Computed properties of IrNiCuAl2Ga (I4mm)

IrNiCuAl2Ga was built from IrNiCuAl3 (Cmm2; itself made from NiAl by substitution) by replacing 33.3% of the Al by Ga in an ordered pattern.

Method
The geometry is from r2SCAN (VASP, 500 eV cutoff) under symmetry constraints. Values from the machine-learned potential SevenNet-0 follow a separate relaxation.

Computing times, on virtual CPUs of a shared Intel Xeon server
Method | k-points | One run
r2SCAN (VASP) | 7×7×7 | not given
r2SCAN (GPAW) | 7×7×7 | 17 min on 8 CPUs
SevenNet-0 | n/a | under 1 s on 1 CPU
One run is the wall time to compute the 12-atom cell from scratch, at fixed geometry with those k-points, plus any analysis of its bands, orbitals and charges, which differs between methods.

The properties listed below are for a state with no moment on Ni. The density of states is a broadened average over interpolated bands, and can be 20% or more from the value at the Fermi level itself.

Structure
The crystal is tetragonal (I4mm). Its primitive cell in POSCAR format:
IrNiCuAl2Ga
1.0
0 4.1889 0
-4.1889 0 0
2.0945 -2.0945 8.7519
Ga Al Ni Cu Ir
2 4 2 2 2
Direct
0.009 0.009 0.0181
0.3284 0.3284 0.6567
0.5055 0.5055 0.0109
0.8329 0.8329 0.6657
0.1624 0.1624 0.3248
0.6625 0.6625 0.325
0.0857 0.5857 0.1715
0.5857 0.0857 0.1715
0.2459 0.7459 0.4917
0.7459 0.2459 0.4917
0.4181 0.9181 0.8361
0.9181 0.4181 0.8361

Stability
At 0 K, SevenNet-0 finds it unstable, with imaginary vibration at the zone centre (down to 46i cm⁻¹). Its r2SCAN energy of mixing from IrNiCuAl3 and IrNiCuGa3 in the P4mm structure is +23 meV/atom.

Properties
Property | Method and value
Formation energy (eV/atom) | r2SCAN gives −0.515, SevenNet-0 gives −0.495
Volume per atom (Å³) | r2SCAN gives 12.80, SevenNet-0 gives 13.38
Density of states within 0.4 eV of E_F (states/eV per atom) | r2SCAN gives 0.27

It has no band gap in r2SCAN.